SrAl2NbO6 (R32)

This crystal was built from BaAl2HfO6 (R32; itself made from LaAlO3 by substitution) by replacing Ba by Sr, then replacing Hf by Nb.

Structure relaxed by PBE in the program VASP. Relaxed separately: the machine-learned potential MACE-MPA-0.

Computing times, on virtual CPUs of a shared server
Method | k-points | One run
PBE (VASP) | 7×7×7 | 2.6 min on 2 CPUs
MACE-MPA-0 | n/a | under 1 s on 1 CPU
One run is the wall time to compute the 10-atom cell from scratch, at fixed geometry with those k-points, plus any analysis of its bands, orbitals and charges, which differs between methods.

A machine-learned potential finds that this structure, once disturbed, distorts and gains at least 77 meV per atom. The density of states is a broadened average over interpolated bands, and can be 20% or more from the value at the Fermi level itself.

The crystal is trigonal (R32). Its primitive cell in JSON:
{"lattice_angstrom": [[2.6426, 1.5257, 4.3437], [-2.6426, 1.5257, 4.3437], [0.0, -3.0514, 4.3437]], "species": ["O", "O", "O", "O", "O", "O", "Al", "Al", "Sr", "Nb"], "fractional": [[0.6171, 0.0, 0.3829], [0.0, 0.3829, 0.6171], [0.3829, 0.6171, 0.0], [0.9485, 0.5, 0.0515], [0.0515, 0.9485, 0.5], [0.5, 0.0515, 0.9485], [0.7558, 0.7558, 0.7558], [0.2442, 0.2442, 0.2442], [0.5, 0.5, 0.5], [0.0, 0.0, 0.0]]}

Method | Formation energy (eV/atom) | Volume per atom (Å³) | Density of states at E_F (states/eV per atom)
PBE | −2.624 | 10.51 | 0.50
MACE-MPA-0 | −2.785 | 10.53 | n/a

It has no band gap in PBE, and the states at the Fermi level are mainly Nb d.

At 0 K, MACE-MPA-0 finds it unstable, with imaginary vibration at the zone centre (down to 281i cm⁻¹).